Relaxed structures: AuAg9In2

A uniaxial stress strained AuAg9In2 along [100]. Positive strain is tensile. Indices refer to the conventional cell of the ordered crystal (Cmmm). On the cubic axes of the simpler crystal in which In and Au aren't told apart, [100] is of the type <110>. The atoms and the rest of the lattice relaxed, so that the only stress is the imposed one.

AuAg9In2 (Cmmm), relaxed in r2SCAN (VASP):
{"group": "Cmmm", "cell": {"a": 5.829, "b": 17.693, "c": 4.2}, "sites": [["Ag", "2a", 0, 0, 0], ["Ag", "4f", 0.25, 0.25, 0.5], ["Ag", "4i", 0, 0.335, 0], ["Ag", "8q", 0.2475, 0.418, 0.5], ["Au", "2b", 0, 0.5, 0], ["In", "4i", 0, 0.165, 0]]}

AuAg9In2 (Cmmm), relaxed in PBEsol (GPAW):
{"group": "Cmmm", "cell": {"a": 5.759, "b": 17.467, "c": 4.15}, "sites": [["Ag", "2a", 0, 0, 0], ["Ag", "4f", 0.25, 0.25, 0.5], ["Ag", "4i", 0, 0.3345, 0], ["Ag", "8q", 0.2478, 0.4178, 0.5], ["Au", "2b", 0, 0.5, 0], ["In", "4i", 0, 0.1648, 0]]}

AuAg9In2 (Cmmm), relaxed in optB88-vdW (VASP):
{"group": "Cmmm", "cell": {"a": 5.863, "b": 17.814, "c": 4.235}, "sites": [["Ag", "2a", 0, 0, 0], ["Ag", "4f", 0.25, 0.25, 0.5], ["Ag", "4i", 0, 0.3351, 0], ["Ag", "8q", 0.2473, 0.4181, 0.5], ["Au", "2b", 0, 0.5, 0], ["In", "4i", 0, 0.1648, 0]]}

AuAg9In2 (Cmmm), -1.6% uniaxial strain along [100], relaxed in r2SCAN (VASP):
{"group": "Cmmm", "cell": {"a": 5.735, "b": 17.723, "c": 4.235}, "sites": [["Ag", "2a", 0, 0, 0], ["Ag", "4f", 0.25, 0.25, 0.5], ["Ag", "4i", 0, 0.3351, 0], ["Ag", "8q", 0.248, 0.418, 0.5], ["Au", "2b", 0, 0.5, 0], ["In", "4i", 0, 0.1652, 0]]}

AuAg9In2 (Cmmm), -1.6% uniaxial strain along [100], relaxed in PBEsol (GPAW):
{"group": "Cmmm", "cell": {"a": 5.667, "b": 17.504, "c": 4.184}, "sites": [["Ag", "2a", 0, 0, 0], ["Ag", "4f", 0.25, 0.25, 0.5], ["Ag", "4i", 0, 0.3345, 0], ["Ag", "8q", 0.2481, 0.4178, 0.5], ["Au", "2b", 0, 0.5, 0], ["In", "4i", 0, 0.1649, 0]]}

AuAg9In2 (Cmmm), -0.8% uniaxial strain along [100], relaxed in r2SCAN (VASP):
{"group": "Cmmm", "cell": {"a": 5.782, "b": 17.712, "c": 4.217}, "sites": [["Ag", "2a", 0, 0, 0], ["Ag", "4f", 0.25, 0.25, 0.5], ["Ag", "4i", 0, 0.335, 0], ["Ag", "8q", 0.2478, 0.418, 0.5], ["Au", "2b", 0, 0.5, 0], ["In", "4i", 0, 0.1651, 0]]}

AuAg9In2 (Cmmm), -0.8% uniaxial strain along [100], relaxed in PBEsol (GPAW):
{"group": "Cmmm", "cell": {"a": 5.713, "b": 17.486, "c": 4.167}, "sites": [["Ag", "2a", 0, 0, 0], ["Ag", "4f", 0.25, 0.25, 0.5], ["Ag", "4i", 0, 0.3345, 0], ["Ag", "8q", 0.2479, 0.4178, 0.5], ["Au", "2b", 0, 0.5, 0], ["In", "4i", 0, 0.1649, 0]]}

AuAg9In2 (Cmmm), +0.8% uniaxial strain along [100], relaxed in r2SCAN (VASP):
{"group": "Cmmm", "cell": {"a": 5.875, "b": 17.664, "c": 4.186}, "sites": [["Ag", "2a", 0, 0, 0], ["Ag", "4f", 0.25, 0.25, 0.5], ["Ag", "4i", 0, 0.3349, 0], ["Ag", "8q", 0.2473, 0.418, 0.5], ["Au", "2b", 0, 0.5, 0], ["In", "4i", 0, 0.165, 0]]}

AuAg9In2 (Cmmm), +0.8% uniaxial strain along [100], relaxed in PBEsol (GPAW):
{"group": "Cmmm", "cell": {"a": 5.805, "b": 17.441, "c": 4.133}, "sites": [["Ag", "2a", 0, 0, 0], ["Ag", "4f", 0.25, 0.25, 0.5], ["Ag", "4i", 0, 0.3345, 0], ["Ag", "8q", 0.2476, 0.4178, 0.5], ["Au", "2b", 0, 0.5, 0], ["In", "4i", 0, 0.1648, 0]]}

AuAg9In2 (Cmmm), +1.6% uniaxial strain along [100], relaxed in r2SCAN (VASP):
{"group": "Cmmm", "cell": {"a": 5.922, "b": 17.642, "c": 4.167}, "sites": [["Ag", "2a", 0, 0, 0], ["Ag", "4f", 0.25, 0.25, 0.5], ["Ag", "4i", 0, 0.3348, 0], ["Ag", "8q", 0.2472, 0.4179, 0.5], ["Au", "2b", 0, 0.5, 0], ["In", "4i", 0, 0.165, 0]]}

AuAg9In2 (Cmmm), +1.6% uniaxial strain along [100], relaxed in PBEsol (GPAW):
{"group": "Cmmm", "cell": {"a": 5.851, "b": 17.427, "c": 4.112}, "sites": [["Ag", "2a", 0, 0, 0], ["Ag", "4f", 0.25, 0.25, 0.5], ["Ag", "4i", 0, 0.3344, 0], ["Ag", "8q", 0.2475, 0.4178, 0.5], ["Au", "2b", 0, 0.5, 0], ["In", "4i", 0, 0.1648, 0]]}

AuAg9In2 (Cmmm), +1.6% uniaxial strain along [100], relaxed in optB88-vdW (VASP):
{"group": "Cmmm", "cell": {"a": 5.957, "b": 17.758, "c": 4.204}, "sites": [["Ag", "2a", 0, 0, 0], ["Ag", "4f", 0.25, 0.25, 0.5], ["Ag", "4i", 0, 0.335, 0], ["Ag", "8q", 0.2468, 0.418, 0.5], ["Au", "2b", 0, 0.5, 0], ["In", "4i", 0, 0.1648, 0]]}

AuAg9In2 (Cmmm), +1.6% uniaxial strain along [100], other dimensions held, relaxed in r2SCAN (VASP):
{"group": "Cmmm", "cell": {"a": 5.922, "b": 17.691, "c": 4.201}, "sites": [["Ag", "2a", 0, 0, 0], ["Ag", "4f", 0.25, 0.25, 0.5], ["Ag", "4i", 0, 0.3351, 0], ["Ag", "8q", 0.2471, 0.418, 0.5], ["Au", "2b", 0, 0.5, 0], ["In", "4i", 0, 0.165, 0]]}

AuAg9In2 (Cmmm), +1.6% uniaxial strain along [100], other dimensions held, relaxed in PBEsol (GPAW):
{"group": "Cmmm", "cell": {"a": 5.851, "b": 17.466, "c": 4.15}, "sites": [["Ag", "2a", 0, 0, 0], ["Ag", "4f", 0.25, 0.25, 0.5], ["Ag", "4i", 0, 0.3346, 0], ["Ag", "8q", 0.2473, 0.4178, 0.5], ["Au", "2b", 0, 0.5, 0], ["In", "4i", 0, 0.1648, 0]]}
